Relaxed structures: Ag2Sn3Se8

In Ag2Sn3Se8, one Sn atom in 6 (site 2 of 2) was replaced by Al or In. All runs used one cell of 26 atoms, in which the atoms and the lattice relaxed.

Ag2Sn3Se8 (C2/m), relaxed in BEEF-vdW (VASP):
{"group": "C2/m", "cell": {"a": 13.268, "b": 7.766, "c": 7.066, "beta": 99.06}, "sites": [["Ag", "4i", 0.2148, 0.5, 0.0645], ["Se", "4i", 0.1177, 0, 0.3573], ["Se", "4i", 0.1197, 0.5, 0.388], ["Se", "8j", 0.1287, 0.2316, 0.8559], ["Sn", "2a", 0, 0, 0], ["Sn", "4h", 0, 0.2534, 0.5]]}

Ag2Sn3Se8 (C2/m), relaxed in HSE06 (our DFT code):
{"group": "C2/m", "cell": {"a": 13.16, "b": 7.609, "c": 6.91, "beta": 99.85}, "sites": [["Ag", "4i", 0.2162, 0.5, 0.0658], ["Se", "4i", 0.1153, 0, 0.3606], ["Se", "4i", 0.1155, 0.5, 0.3836], ["Se", "8j", 0.1283, 0.2294, 0.8596], ["Sn", "2a", 0, 0, 0], ["Sn", "4h", 0, 0.2539, 0.5]]}

Al substituting for Sn (site 2 of 2) in Ag2Sn3Se8 (C2/m), 1 in 6, relaxed in r2SCAN (our DFT code):
26
Lattice="0 -7.5629 0 -5.3284 3.7814 -6.8111 7.6455 3.7814 -6.8239" pbc="T T T"
Se 3.456 0.027 -11.182
Se 3.409 3.807 -11.053
Sn 1.738 1.951 -10.226
Sn 1.738 5.665 -10.226
Se 0.066 3.807 -9.399
Se 0.019 0.027 -9.27
Se -3.53 -1.985 -7.858
Se 2.988 -1.738 -7.789
Se 3.012 1.78 -7.807
Se -3.483 2.007 -7.764
Ag 4.929 0.016 -7.313
Ag -1.655 3.793 -7.211
Sn 7.638 -3.737 -6.817
Sn 1.166 0.044 -6.824
Ag -2.515 0.011 -6.418
Ag 3.875 -3.765 -6.328
Se -0.687 -1.775 -5.864
Se 5.816 2.043 -5.853
Se 5.792 -2.002 -5.834
Se -0.64 1.796 -5.771
Se 2.018 -3.953 -4.385
Se 2.19 0.033 -4.343
Sn 0.579 -1.967 -3.409
Al 0.579 1.817 -3.409
Se -1.032 0.033 -2.474
Se -0.859 -3.953 -2.432

Al substituting for Sn (site 2 of 2) in Ag2Sn3Se8 (C2/m), 1 in 6, relaxed in PBEsol (our DFT code):
26
Lattice="0 -7.5308 0 -5.0995 3.7654 -6.7881 7.4116 3.7654 -6.8748" pbc="T T T"
Se 3.488 0.029 -11.2
Se 3.449 3.797 -11.007
Sn 1.734 -1.863 -10.247
Sn 1.734 1.924 -10.247
Se 0.019 3.797 -9.487
Se -0.02 0.029 -9.294
Se -3.342 -1.953 -7.859
Se 2.951 -1.745 -7.816
Se 2.978 1.791 -7.838
Se -3.29 1.98 -7.758
Ag 4.857 0.018 -7.368
Ag -1.478 3.775 -7.263
Sn -5.089 -3.718 -6.779
Sn 1.146 0.047 -6.841
Ag -2.465 0.009 -6.356
Ag 3.711 -3.747 -6.338
Se 5.59 -1.974 -5.869
Se -0.653 -1.785 -5.861
Se 5.617 2.021 -5.891
Se -0.601 1.812 -5.761
Se 2.203 0.037 -4.351
Se 2.083 -3.954 -4.293
Sn 0.578 -1.96 -3.416
Al 0.578 1.786 -3.416
Se -0.927 -3.954 -2.538
Se -1.047 0.037 -2.481

Al substituting for Sn (site 2 of 2) in Ag2Sn3Se8 (C2/m), 1 in 6, relaxed in BEEF-vdW (VASP):
26
Lattice="0 -7.6968 0 -5.3724 3.8484 -6.9136 7.7913 3.8484 -6.9912" pbc="T T T"
Sn 2.418 0.048 -13.896
Se 3.574 0.034 -11.39
Se 3.549 3.883 -11.206
Sn 1.814 -1.922 -10.429
Sn 1.814 1.988 -10.429
Se 0.079 3.883 -9.652
Se 0.054 0.034 -9.467
Se -3.583 -1.996 -7.999
Se 3.079 1.813 -7.962
Se 3.043 -1.775 -7.937
Se -3.497 2.056 -7.89
Ag 5.045 0.01 -7.513
Ag -1.62 3.885 -7.381
Sn 1.21 0.048 -6.961
Ag -2.543 0.037 -6.485
Ag 3.955 -3.838 -6.431
Se 5.922 -2.036 -5.981
Se -0.666 -1.792 -5.976
Se 5.957 2.073 -6.006
Se -0.58 1.852 -5.867
Se 2.081 -4.062 -4.435
Se 2.244 0.026 -4.415
Sn 0.605 -2.02 -3.476
Al 0.605 1.808 -3.476
Se -0.871 -4.062 -2.517
Se -1.034 0.026 -2.537

Al substituting for Sn (site 2 of 2) in Ag2Sn3Se8 (C2/m), 1 in 6, relaxed in HSE06 (our DFT code):
26
Lattice="0 -7.5408 0 -5.3688 3.7704 -6.7379 7.7804 3.7704 -6.8107" pbc="T T T"
Se 3.515 0.026 -11.102
Se 3.465 3.795 -10.986
Sn 1.809 1.946 -10.161
Sn 1.809 5.643 -10.161
Se 0.153 3.795 -9.337
Se 0.103 0.026 -9.221
Se -3.562 -1.98 -7.772
Se 3.049 -1.717 -7.725
Se 3.077 1.742 -7.743
Se -3.47 2.06 -7.685
Ag 5.02 0.006 -7.305
Ag -1.631 3.824 -7.163
Sn 7.775 -3.732 -6.808
Sn 1.211 0.039 -6.777
Ag 3.966 -3.765 -6.28
Ag -2.532 0.054 -6.349
Se 5.937 2.053 -5.86
Se 5.909 -2.028 -5.842
Se -0.693 -1.71 -5.827
Se -0.601 1.791 -5.741
Se 1.941 -3.958 -4.471
Se 2.212 0.007 -4.305
Sn 0.603 -1.972 -3.387
Al 0.603 1.776 -3.387
Se -1.006 0.007 -2.469
Se -0.736 -3.958 -2.304

In substituting for Sn (site 2 of 2) in Ag2Sn3Se8 (C2/m), 1 in 6, relaxed in r2SCAN (our DFT code):
26
Lattice="0 -7.6508 0 -5.3279 3.8254 -6.8932 7.621 3.8254 -6.8891" pbc="T T T"
Sn 2.271 0.008 -13.756
Se 3.415 0.002 -11.308
Se 3.374 3.831 -11.18
Sn 1.72 1.954 -10.337
Sn 1.72 5.71 -10.337
Se 0.065 3.831 -9.494
Se 0.024 0.002 -9.366
Se 3.011 -1.748 -7.912
Se 2.985 1.799 -7.887
Se -3.486 -2.066 -7.834
Se -3.518 2.003 -7.845
Ag 4.907 0.038 -7.312
Ag -1.658 3.784 -7.282
Sn 1.169 0.008 -6.918
Ag 3.861 -3.788 -6.468
Ag -2.523 -0.041 -6.502
Se -0.695 1.759 -5.95
Se 5.782 -2.026 -5.894
Se -0.664 -1.822 -5.939
Se 5.756 2.077 -5.868
Se 2.249 -0.026 -4.46
Se 2.141 -3.802 -4.397
In 0.573 -5.73 -3.446
Sn 0.573 -1.93 -3.446
Se -0.994 -3.802 -2.494
Se -1.102 -0.026 -2.431

In substituting for Sn (site 2 of 2) in Ag2Sn3Se8 (C2/m), 1 in 6, relaxed in PBEsol (our DFT code):
26
Lattice="0 -7.6398 0 -5.0263 3.8199 -6.8671 7.3292 3.8199 -6.971" pbc="T T T"
Sn 2.284 0.007 -13.816
Se 3.455 0.003 -11.356
Se 3.45 3.827 -11.129
Sn 1.727 1.933 -10.379
Sn 1.727 5.722 -10.379
Se 0.005 3.827 -9.628
Se -0.001 0.003 -9.401
Se 2.963 -1.783 -7.953
Se 2.94 1.83 -7.932
Se -3.257 -2.028 -7.836
Se -3.279 1.972 -7.842
Ag 4.83 0.035 -7.431
Ag -1.438 3.786 -7.366
Sn 1.17 0.007 -6.941
Ag 3.651 -3.785 -6.459
Ag -2.436 -0.034 -6.421
Se 5.541 -1.99 -5.958
Se -0.618 1.792 -5.95
Se -0.596 -1.848 -5.945
Se 5.518 2.037 -5.937
Se 2.284 -0.022 -4.474
Se 2.26 -3.805 -4.237
Sn 0.576 -1.921 -3.46
In 0.576 1.903 -3.46
Se -1.108 -3.805 -2.682
Se -1.133 -0.022 -2.445

In substituting for Sn (site 2 of 2) in Ag2Sn3Se8 (C2/m), 1 in 6, relaxed in BEEF-vdW (VASP):
26
Lattice="0 -7.8035 0 -5.3313 3.9017 -7.0249 7.7131 3.9017 -7.0883" pbc="T T T"
Sn 2.36 0.007 -14.082
Se 3.516 0.001 -11.568
Se 3.513 3.907 -11.369
Sn 1.786 1.99 -10.585
Sn 1.786 5.827 -10.585
Se 0.06 3.907 -9.801
Se 0.056 0.001 -9.602
Se 3.058 -1.794 -8.102
Se 3.031 1.844 -8.078
Se -3.494 -2.1 -7.985
Se -3.529 2.032 -7.999
Ag 5.021 0.039 -7.553
Ag -1.606 3.858 -7.487
Sn 1.213 0.007 -7.088
Ag 3.883 -3.863 -6.592
Ag -2.535 -0.044 -6.594
Se 5.873 -2.057 -6.067
Se -0.612 -1.87 -6.083
Se -0.646 1.802 -6.096
Se 5.846 2.108 -6.043
Se 2.3 -0.022 -4.559
Se 2.269 -3.876 -4.376
In 0.595 -5.837 -3.528
Sn 0.595 -1.97 -3.528
Se -1.078 -3.876 -2.68
Se -1.109 -0.022 -2.497
